Relaxed structures: BaSe3

In BaSe3, one Se atom in 24 (5-fold site) was replaced by P, As or I. All runs used one cell of 32 atoms, in which the atoms and the lattice relaxed.

P substituting for Se (5-fold site) in BaSe3 (Cmcm), 1 in 24, spin-polarized, relaxed in r2SCAN:
32
Lattice="-8.4037 -0.008 -6.0415 8.4037 0.008 -6.0415 -0.0101 -10.7982 -6.0415" pbc="T T T"
Ba 0.017 -9.249 -13.593
Se -4.208 -8.358 -13.593
Se 4.208 -8.331 -13.593
Se -2.414 -6.823 -13.593
Se 2.407 -6.801 -13.593
Se -0.026 -2.948 -13.593
Se -6.621 -9.454 -10.58
Se 1.783 -9.446 -10.565
Se 6.595 -9.399 -10.601
Se 0.002 -7.89 -10.597
Ba -4.223 -7.014 -10.573
Ba 4.181 -7.006 -10.572
Se -2.44 -4.011 -10.607
Se 2.382 -3.998 -10.629
Ba -0.07 -1.587 -10.629
Se -1.808 -9.407 -10.544
Ba -0.014 -9.169 -7.552
Se -2.417 -6.781 -7.552
Se 2.407 -6.801 -7.552
Ba -4.168 -3.771 -7.552
Ba 4.168 -3.798 -7.552
Se 0.225 -2.779 -7.552
Se -6.645 -1.407 -7.552
Se -1.767 -1.393 -7.552
Se 6.585 -1.393 -7.552
P 1.887 -1.348 -7.552
Se 0.002 -7.89 -4.507
Se -2.44 -4.011 -4.497
Se 2.382 -3.998 -4.475
Se -4.234 -2.464 -4.52
Se 4.17 -2.456 -4.542
Ba -0.07 -1.587 -4.475

P substituting for Se (5-fold site) in BaSe3 (Cmcm), 1 in 24, spin-polarized, relaxed in PBEsol:
32
Lattice="-8.1309 -0.0094 -5.8585 8.1309 0.0094 -5.8585 -0.0117 -10.7406 -5.8585" pbc="T T T"
Ba 0.028 -9.259 -13.182
Se -4.065 -8.319 -13.182
Se 4.077 -8.279 -13.182
Se -2.276 -6.779 -13.182
Se 2.274 -6.752 -13.182
Se -0.036 -2.921 -13.182
Se -6.343 -9.418 -10.261
Se 6.33 -9.358 -10.275
Se 0.008 -7.851 -10.282
Ba -4.08 -6.931 -10.255
Se -2.315 -3.987 -10.292
Se 2.234 -4.001 -10.323
Ba -0.052 -1.532 -10.296
Se -1.801 -9.367 -10.23
Se 1.788 -9.408 -10.244
Ba 4.051 -6.921 -10.25
Ba -0.014 -9.171 -7.323
Se 2.275 -6.763 -7.323
Se -2.278 -6.729 -7.323
Ba -4.032 -3.786 -7.323
Ba 4.013 -3.826 -7.323
Se 0.227 -2.766 -7.323
Se -6.375 -1.386 -7.323
Se -1.77 -1.379 -7.323
Se 6.301 -1.368 -7.323
P 1.886 -1.326 -7.323
Se 0.008 -7.851 -4.364
Se -2.315 -3.987 -4.354
Se -4.126 -2.453 -4.358
Se 4.005 -2.444 -4.43
Ba -0.052 -1.532 -4.351
Se 2.234 -4.001 -4.323

As substituting for Se (5-fold site) in BaSe3 (Cmcm), 1 in 24, spin-polarized, relaxed in r2SCAN:
32
Lattice="-8.4101 0.0218 -6.0437 8.4101 -0.0218 -6.0437 0.0273 -10.8223 -6.0437" pbc="T T T"
Ba 0.004 -9.237 -13.598
Se -4.224 -8.364 -13.598
Se 4.197 -8.367 -13.598
Se -2.421 -6.839 -13.598
Se 2.415 -6.814 -13.598
Se 0.017 -2.959 -13.598
Se 1.774 -9.456 -10.566
Se 6.596 -9.459 -10.606
Se -6.636 -9.434 -10.587
Se -0.015 -7.908 -10.584
Ba -4.221 -7.022 -10.574
Ba 4.189 -7.044 -10.579
Se -2.411 -4.033 -10.598
Se 2.413 -4.012 -10.629
Ba -0.057 -1.597 -10.635
Se -1.814 -9.437 -10.547
Ba -0.012 -9.201 -7.555
Se -2.419 -6.805 -7.555
Se 2.408 -6.825 -7.555
Ba 4.221 -3.856 -7.555
Ba -4.139 -3.763 -7.555
Se 0.288 -2.757 -7.555
Se -6.62 -1.376 -7.555
Se -1.714 -1.394 -7.555
Se 6.62 -1.449 -7.555
As 2.042 -1.233 -7.555
Se 4.217 -2.492 -4.554
Se -0.015 -7.908 -4.526
Se -2.411 -4.033 -4.512
Se 2.413 -4.012 -4.48
Se -4.193 -2.471 -4.512
Ba -0.057 -1.597 -4.474

As substituting for Se (5-fold site) in BaSe3 (Cmcm), 1 in 24, spin-polarized, relaxed in PBEsol:
32
Lattice="-8.1387 0.0203 -5.8659 8.1387 -0.0203 -5.8659 0.0246 -10.7386 -5.8659" pbc="T T T"
Ba 0.011 -9.213 -13.198
Se -4.088 -8.316 -13.198
Se 4.063 -8.297 -13.198
Se -2.291 -6.782 -13.198
Se 2.285 -6.738 -13.198
Se 0 -2.94 -13.198
Se -6.365 -9.387 -10.261
Se 1.774 -9.408 -10.27
Se 6.327 -9.397 -10.292
Se -0.011 -7.849 -10.267
Ba -4.085 -6.928 -10.265
Ba 4.054 -6.948 -10.266
Se -2.294 -4.005 -10.29
Se 2.261 -4.001 -10.334
Ba -0.053 -1.543 -10.322
Se -1.811 -9.377 -10.238
Ba -0.02 -9.187 -7.332
Se 2.27 -6.78 -7.332
Se -2.281 -6.738 -7.332
Ba 4.064 -3.89 -7.332
Ba -3.996 -3.755 -7.332
Se 0.353 -2.698 -7.332
Se -6.365 -1.356 -7.332
Se -1.691 -1.371 -7.332
Se 6.325 -1.433 -7.332
As 2.1 -1.17 -7.332
Se 4.047 -2.467 -4.462
Se -0.011 -7.849 -4.397
Se -2.294 -4.005 -4.375
Se 2.261 -4.001 -4.331
Se -4.091 -2.446 -4.337
Ba -0.053 -1.543 -4.343

I substituting for Se (5-fold site) in BaSe3 (Cmcm), 1 in 24, relaxed in r2SCAN:
32
Lattice="-8.3039 0.0442 -6.0333 8.3039 -0.0442 -6.0333 0.0539 -10.9436 -6.0333" pbc="T T T"
Ba 0.018 -9.21 -13.575
Se -4.224 -8.368 -13.575
Se 4.154 -8.423 -13.575
Se -2.425 -6.841 -13.575
Se 2.404 -6.829 -13.575
Se 0.108 -2.886 -13.575
Se -2.291 -4.135 -10.75
Se -1.843 -9.574 -10.611
Se -6.58 -9.442 -10.582
Ba 4.141 -7.107 -10.572
Se 2.433 -4.074 -10.594
Se 6.461 -9.618 -10.506
Se 1.724 -9.486 -10.534
Se -0.099 -7.991 -10.489
Ba -4.163 -7.063 -10.545
Ba 0.08 -1.699 -10.398
Ba -0.027 -9.424 -7.542
Se -2.325 -6.864 -7.542
Se 2.289 -6.878 -7.542
Ba 4.066 -3.887 -7.542
Ba -3.84 -3.833 -7.542
Se -0.481 -3.403 -7.542
Se 6.559 -1.477 -7.542
Se -1.662 -1.362 -7.542
Se -6.391 -1.33 -7.542
I 2.397 -0.834 -7.542
Ba 0.08 -1.699 -4.685
Se -0.099 -7.991 -4.595
Se 2.433 -4.074 -4.49
Se -4.023 -2.559 -4.525
Se 4.281 -2.603 -4.525
Se -2.291 -4.135 -4.333

I substituting for Se (5-fold site) in BaSe3 (Cmcm), 1 in 24, relaxed in PBEsol:
32
Lattice="-8.0649 0.047 -5.8546 8.0649 -0.047 -5.8546 0.0567 -10.8299 -5.8546" pbc="T T T"
Ba 0.014 -9.116 -13.173
Se 4.047 -8.36 -13.173
Se -4.105 -8.291 -13.173
Se -2.328 -6.731 -13.173
Se 2.309 -6.749 -13.173
Se 0.075 -2.885 -13.173
Se -2.171 -4.097 -10.448
Se -1.826 -9.483 -10.305
Se -6.334 -9.347 -10.253
Ba 4.032 -6.995 -10.261
Se 2.322 -4.043 -10.33
Se 6.239 -9.53 -10.186
Se 1.731 -9.394 -10.238
Ba -4.033 -6.948 -10.23
Se -0.088 -7.894 -10.143
Ba 0.089 -1.641 -10.109
Ba -0.039 -9.388 -7.318
Se -2.192 -6.79 -7.318
Se 2.153 -6.823 -7.318
Ba 3.88 -3.887 -7.318
Ba -3.731 -3.827 -7.318
Se -0.402 -3.358 -7.318
Se 6.283 -1.483 -7.318
Se -6.188 -1.316 -7.318
Se -1.629 -1.349 -7.318
I 2.378 -0.798 -7.318
Se -0.088 -7.894 -4.493
Ba 0.089 -1.641 -4.527
Se 4.167 -2.563 -4.396
Se -3.897 -2.516 -4.386
Se 2.322 -4.043 -4.306
Se -2.171 -4.097 -4.189
